Relaxed structures: LaSbN2I2

Hydrostatic pressure was applied to LaSbN2I2. The atoms and the lattice relaxed at each pressure.

LaSbN2I2 (Pmm2), at 1 GPa, relaxed in PBE+D3(BJ) (VASP):
{"group": "Pmm2", "cell": {"a": 3.83, "b": 4.154, "c": 9.728}, "sites": [["I", "1a", 0, 0, 0.3817], ["I", "1d", 0.5, 0.5, 0.6574], ["La", "1c", 0.5, 0, 0.1152], ["N", "1a", 0, 0, 0.9451], ["N", "1d", 0.5, 0.5, 0.0068], ["Sb", "1b", 0, 0.5, 0.8938]]}

LaSbN2I2 (Pmm2), at 2 GPa, relaxed in PBE+D3(BJ) (VASP):
{"group": "Pmm2", "cell": {"a": 3.816, "b": 4.129, "c": 9.582}, "sites": [["I", "1a", 0, 0, 0.3861], ["I", "1d", 0.5, 0.5, 0.6537], ["La", "1c", 0.5, 0, 0.1175], ["N", "1a", 0, 0, 0.9439], ["N", "1d", 0.5, 0.5, 0.0069], ["Sb", "1b", 0, 0.5, 0.8919]]}

LaSbN2I2 (Pmm2), at 4 GPa, relaxed in PBE+D3(BJ) (VASP):
{"group": "Pmm2", "cell": {"a": 3.786, "b": 4.086, "c": 9.384}, "sites": [["I", "1a", 0, 0, 0.392], ["I", "1d", 0.5, 0.5, 0.649], ["La", "1c", 0.5, 0, 0.1207], ["N", "1a", 0, 0, 0.942], ["N", "1d", 0.5, 0.5, 0.0069], ["Sb", "1b", 0, 0.5, 0.8893]]}
